Relaxed structures: BaNiO3

Biaxial strain was applied to BaNiO3 in the (10-10) plane. Positive strain is tensile. The atoms and the rest of the lattice relaxed, so that the only stress is the imposed one.

BaNiO3 (P63mc), -1% biaxial strain in the (10-10) plane, relaxed in PBEsol (VASP):
{"group": "Cmc2_1", "cell": {"a": 5.529, "b": 9.727, "c": 4.743}, "sites": [["Ba", "4a", 0, 0.3333, 0.009], ["Ni", "4a", 0, 0, 0.2587], ["O", "4a", 0, 0.1483, 0.5087], ["O", "8b", 0.2256, 0.0744, 0.0087]]}

BaNiO3 (P63mc), -1% biaxial strain in the (10-10) plane, relaxed in r2SCAN (VASP) (doubtful):
{"group": "Cmc2_1", "cell": {"a": 5.591, "b": 9.844, "c": 4.737}, "sites": [["Ba", "4a", 0, 0.3333, 0.0084], ["Ni", "4a", 0, 0, 0.2589], ["O", "4a", 0, 0.1468, 0.5088], ["O", "8b", 0.2235, 0.0737, 0.0088]]}

BaNiO3 (P63mc), +1% biaxial strain in the (10-10) plane, relaxed in PBEsol (VASP):
{"group": "Cmc2_1", "cell": {"a": 5.641, "b": 9.625, "c": 4.838}, "sites": [["Ba", "4a", 0, 0.3334, 0.534], ["Ni", "4a", 0, 0, 0.2311], ["O", "4a", 0, 0.1487, 0.9805], ["O", "8b", 0.2201, 0.0741, 0.4803]]}

BaNiO3 (P63mc), +2% biaxial strain in the (10-10) plane, relaxed in PBEsol (VASP):
{"group": "Cmc2_1", "cell": {"a": 5.697, "b": 9.576, "c": 4.886}, "sites": [["Ba", "4a", 0, 0.3335, 0.5442], ["Ni", "4a", 0, 0.0001, 0.2288], ["O", "4a", 0, 0.1488, 0.978], ["O", "8b", 0.2174, 0.0741, 0.4776]]}

BaNiO3 (P63mc), +2% biaxial strain in the (10-10) plane, relaxed in r2SCAN (VASP) (doubtful):
{"group": "Cmc2_1", "cell": {"a": 5.76, "b": 9.677, "c": 4.88}, "sites": [["Ba", "4a", 0, 0.3334, 0.5215], ["Ni", "4a", 0, 0.0001, 0.2342], ["O", "4a", 0, 0.1479, 0.9836], ["O", "8b", 0.2159, 0.0735, 0.4835]]}

BaNiO3 (P63mc), +2% biaxial strain in the (10-10) plane, other dimensions held, relaxed in PBEsol (VASP):
{"group": "Cmc2_1", "cell": {"a": 5.697, "b": 9.674, "c": 4.886}, "sites": [["Ba", "4a", 0, 0.3333, 0.5479], ["Ni", "4a", 0, 0.0001, 0.2279], ["O", "4a", 0, 0.1475, 0.977], ["O", "8b", 0.2174, 0.0735, 0.4767]]}

BaNiO3 (P63mc), +2% biaxial strain in the (10-10) plane, other dimensions held, relaxed in r2SCAN (VASP) (doubtful):
{"group": "Cmc2_1", "cell": {"a": 5.76, "b": 9.781, "c": 4.88}, "sites": [["Ba", "4a", 0, 0.3332, 0.5242], ["Ni", "4a", 0, 0, 0.2336], ["O", "4a", 0, 0.1465, 0.983], ["O", "8b", 0.2158, 0.0729, 0.4827]]}
